Relaxed structures: NaTaI6

Biaxial strain was applied to NaTaI6 in the (010) plane. Positive strain is tensile. Indices refer to the conventional cell of the ordered crystal (C2/m). The atoms and the rest of the lattice relaxed, so that the only stress is the imposed one.

NaTaI6 (C2/m), relaxed in HSE06+D3 (VASP):
{"group": "C2/m", "cell": {"a": 7.581, "b": 12.456, "c": 7.324, "beta": 109.46}, "sites": [["I", "4i", 0.2334, 0.5, 0.2884], ["I", "8j", 0.211, 0.3406, 0.7339], ["Na", "2a", 0, 0, 0], ["Ta", "2d", 0, 0.5, 0.5]]}

NaTaI6 (C2/m), relaxed in rev-vdW-DF2 (VASP):
{"group": "C2/m", "cell": {"a": 7.433, "b": 12.115, "c": 7.223, "beta": 108.91}, "sites": [["I", "4i", 0.24, 0.5, 0.2815], ["I", "8j", 0.2147, 0.3342, 0.7353], ["Na", "2a", 0, 0, 0], ["Ta", "2d", 0, 0.5, 0.5]]}

NaTaI6 (C2/m), relaxed in r2SCAN+D3(BJ) (VASP):
{"group": "C2/m", "cell": {"a": 7.419, "b": 12.255, "c": 7.228, "beta": 108.81}, "sites": [["I", "4i", 0.2382, 0.5, 0.2803], ["I", "8j", 0.2157, 0.3372, 0.7346], ["Na", "2a", 0, 0, 0], ["Ta", "2d", 0, 0.5, 0.5]]}

NaTaI6 (C2/m), -2% biaxial strain in the (010) plane, relaxed in HSE06+D3 (VASP):
{"group": "C2/m", "cell": {"a": 7.431, "b": 12.561, "c": 7.183, "beta": 109.5}, "sites": [["I", "4i", 0.2365, 0.5, 0.2839], ["I", "8j", 0.214, 0.3408, 0.7362], ["Na", "2a", 0, 0, 0], ["Ta", "2d", 0, 0.5, 0.5]]}

NaTaI6 (C2/m), -2% biaxial strain in the (010) plane, relaxed in rev-vdW-DF2 (VASP):
{"group": "C2/m", "cell": {"a": 7.284, "b": 12.223, "c": 7.079, "beta": 108.91}, "sites": [["I", "4i", 0.243, 0.5, 0.2773], ["I", "8j", 0.2176, 0.3344, 0.7377], ["Na", "2a", 0, 0, 0], ["Ta", "2d", 0, 0.5, 0.5]]}

NaTaI6 (C2/m), -2% biaxial strain in the (010) plane, relaxed in r2SCAN+D3(BJ) (VASP):
{"group": "C2/m", "cell": {"a": 7.27, "b": 12.369, "c": 7.084, "beta": 108.81}, "sites": [["I", "4i", 0.2415, 0.5, 0.2765], ["I", "8j", 0.2185, 0.3375, 0.7371], ["Na", "2a", 0, 0, 0], ["Ta", "2d", 0, 0.5, 0.5]]}

NaTaI6 (C2/m), -1% biaxial strain in the (010) plane, relaxed in HSE06+D3 (VASP):
{"group": "C2/m", "cell": {"a": 7.507, "b": 12.502, "c": 7.256, "beta": 109.5}, "sites": [["I", "4i", 0.2348, 0.5, 0.2861], ["I", "8j", 0.2126, 0.3407, 0.7349], ["Na", "2a", 0, 0, 0], ["Ta", "2d", 0, 0.5, 0.5]]}

NaTaI6 (C2/m), -1% biaxial strain in the (010) plane, relaxed in rev-vdW-DF2 (VASP):
{"group": "C2/m", "cell": {"a": 7.358, "b": 12.165, "c": 7.151, "beta": 108.91}, "sites": [["I", "4i", 0.2414, 0.5, 0.2792], ["I", "8j", 0.2162, 0.3343, 0.7365], ["Na", "2a", 0, 0, 0], ["Ta", "2d", 0, 0.5, 0.5]]}

NaTaI6 (C2/m), -1% biaxial strain in the (010) plane, relaxed in r2SCAN+D3(BJ) (VASP):
{"group": "C2/m", "cell": {"a": 7.344, "b": 12.31, "c": 7.156, "beta": 108.81}, "sites": [["I", "4i", 0.2399, 0.5, 0.2784], ["I", "8j", 0.2171, 0.3373, 0.7358], ["Na", "2a", 0, 0, 0], ["Ta", "2d", 0, 0.5, 0.5]]}

NaTaI6 (C2/m), +1% biaxial strain in the (010) plane, relaxed in HSE06+D3 (VASP):
{"group": "C2/m", "cell": {"a": 7.659, "b": 12.386, "c": 7.403, "beta": 109.5}, "sites": [["I", "4i", 0.231, 0.5, 0.2903], ["I", "8j", 0.2099, 0.3402, 0.7323], ["Na", "2a", 0, 0, 0], ["Ta", "2d", 0, 0.5, 0.5]]}

NaTaI6 (C2/m), +1% biaxial strain in the (010) plane, relaxed in rev-vdW-DF2 (VASP):
{"group": "C2/m", "cell": {"a": 7.507, "b": 12.067, "c": 7.296, "beta": 108.91}, "sites": [["I", "4i", 0.2382, 0.5, 0.2836], ["I", "8j", 0.2133, 0.3341, 0.7341], ["Na", "2a", 0, 0, 0], ["Ta", "2d", 0, 0.5, 0.5]]}

NaTaI6 (C2/m), +1% biaxial strain in the (010) plane, relaxed in r2SCAN+D3(BJ) (VASP):
{"group": "C2/m", "cell": {"a": 7.492, "b": 12.202, "c": 7.301, "beta": 108.81}, "sites": [["I", "4i", 0.2365, 0.5, 0.2824], ["I", "8j", 0.2143, 0.337, 0.7333], ["Na", "2a", 0, 0, 0], ["Ta", "2d", 0, 0.5, 0.5]]}

NaTaI6 (C2/m), +2% biaxial strain in the (010) plane, relaxed in HSE06+D3 (VASP):
{"group": "C2/m", "cell": {"a": 7.735, "b": 12.334, "c": 7.476, "beta": 109.5}, "sites": [["I", "4i", 0.229, 0.5, 0.2925], ["I", "8j", 0.2086, 0.34, 0.7309], ["Na", "2a", 0, 0, 0], ["Ta", "2d", 0, 0.5, 0.5]]}

NaTaI6 (C2/m), +2% biaxial strain in the (010) plane, relaxed in rev-vdW-DF2 (VASP):
{"group": "C2/m", "cell": {"a": 7.581, "b": 12.026, "c": 7.368, "beta": 108.91}, "sites": [["I", "4i", 0.2366, 0.5, 0.2859], ["I", "8j", 0.2118, 0.3341, 0.7329], ["Na", "2a", 0, 0, 0], ["Ta", "2d", 0, 0.5, 0.5]]}

NaTaI6 (C2/m), +2% biaxial strain in the (010) plane, relaxed in r2SCAN+D3(BJ) (VASP):
{"group": "C2/m", "cell": {"a": 7.567, "b": 12.159, "c": 7.373, "beta": 108.81}, "sites": [["I", "4i", 0.2348, 0.5, 0.2846], ["I", "8j", 0.2129, 0.337, 0.732], ["Na", "2a", 0, 0, 0], ["Ta", "2d", 0, 0.5, 0.5]]}

NaTaI6 (C2/m), +2% biaxial strain in the (010) plane, other dimensions held, relaxed in HSE06+D3 (VASP):
{"group": "C2/m", "cell": {"a": 7.735, "b": 12.454, "c": 7.476, "beta": 109.5}, "sites": [["I", "4i", 0.2287, 0.5, 0.2921], ["I", "8j", 0.2088, 0.3414, 0.7306], ["Na", "2a", 0, 0, 0], ["Ta", "2d", 0, 0.5, 0.5]]}

NaTaI6 (C2/m), +2% biaxial strain in the (010) plane, other dimensions held, relaxed in rev-vdW-DF2 (VASP):
{"group": "C2/m", "cell": {"a": 7.581, "b": 12.115, "c": 7.368, "beta": 108.91}, "sites": [["I", "4i", 0.2362, 0.5, 0.2854], ["I", "8j", 0.212, 0.3351, 0.7325], ["Na", "2a", 0, 0, 0], ["Ta", "2d", 0, 0.5, 0.5]]}

NaTaI6 (C2/m), +2% biaxial strain in the (010) plane, other dimensions held, relaxed in r2SCAN+D3(BJ) (VASP):
{"group": "C2/m", "cell": {"a": 7.567, "b": 12.257, "c": 7.373, "beta": 108.81}, "sites": [["I", "4i", 0.2346, 0.5, 0.2844], ["I", "8j", 0.213, 0.3381, 0.7318], ["Na", "2a", 0, 0, 0], ["Ta", "2d", 0, 0.5, 0.5]]}
